Relaxed structures: Si3N4

The crystal structure of Si3N4 was changed from P31c to P63 or I-43d. The composition was held, and the atoms and the lattice relaxed within each structure's symmetry.

Si3N4 (P31c), relaxed in PW91 (SIESTA):
{"group": "P31c", "cell": {"a": 7.839, "c": 5.681}, "sites": [["N", "2a", 0, 0, 0.0105], ["N", "2b", "1/3", "2/3", 0.8629], ["N", "6c", 0.0031, 0.6843, 0.7642], ["N", "6c", 0.0456, 0.3898, 0.5313], ["Si", "6c", 0.0826, 0.512, 0.8038], ["Si", "6c", 0.086, 0.8325, 0.5109]]}

Si3N4 (P63/m), relaxed in PW91 (SIESTA):
{"group": "P6_3/m", "cell": {"a": 7.695, "c": 2.935}, "sites": [["N", "2d", "1/3", "2/3", 0.75], ["N", "6h", 0.03, 0.33, 0.25], ["Si", "6h", 0.1742, 0.4061, 0.75]]}
